Crystal record: SrCaZrRuO6 (I-4)

SrCaZrRuO6 was modelled from Sr2ZrRuO6 (I4/m; itself made from SrRuO3 by substitution) by replacing 50% of the Sr by Ca in an ordered pattern.

Structure relaxed by PBEsol in a DFT program. Also run on that structure: r2SCAN. Relaxed separately: the machine-learned potential SevenNet-0.

Computing times, on virtual CPUs of a shared Intel Xeon (Granite Rapids) server
Method | k-points | One run
PBEsol | 8×8×8 | 3.6 min on 1 CPU
r2SCAN | 8×8×8 | 2.8 min on 2 CPUs
HSE06 | 5×5×5 | 2.1 min on 6 CPUs
SevenNet-0 | n/a | under 1 s on 1 CPU
One run is the wall time to compute the 10-atom cell from scratch, at fixed geometry with those k-points, plus any analysis of its bands, orbitals and charges, which differs between methods.

A machine-learned potential finds that this structure, once disturbed, distorts and gains at least 6 meV per atom. The density of states is a broadened average over interpolated bands, and can be 20% or more from the value at the Fermi level itself. Bulk SrCaZrRuO6 was computed with parallel spins. At its relaxed geometry under PBEsol, the lower of two antiparallel starts ends about 45 meV per magnetic atom higher, and no other order was tried.

data_SrCaZrRuO6
_symmetry_space_group_name_H-M 'I-4'
_symmetry_Int_Tables_number 82
_cell_length_a 5.56
_cell_length_b 5.56
_cell_length_c 8.046
_cell_angle_alpha 90
_cell_angle_beta 90
_cell_angle_gamma 90
loop_
_atom_site_label
_atom_site_fract_x
_atom_site_fract_y
_atom_site_fract_z
O1 0.1978 0.3146 0.0082
O2 0 0 0.2553
Ca1 0 0.5 0.25
Sr1 0.5 0 0.25
Zr1 0 0 0
Ru1 0 0 0.5

Method | Formation energy (eV/atom) | Spin moment per atom (μB) | Volume per atom (Å³) | Density of states within 0.4 eV of E_F (states/eV per atom)
PBEsol | −2.607 | 0.20 | 12.44 | 0.30
SevenNet-0 | −2.511 | n/a | 13.08 | n/a
r2SCAN | n/a | 0.20 | n/a | 0.24

It has no band gap in PBEsol, and the states at the Fermi level are mainly Ru d and O p.

At 0 K, SevenNet-0 finds it unstable, with imaginary vibration at the zone centre (down to 115i cm⁻¹).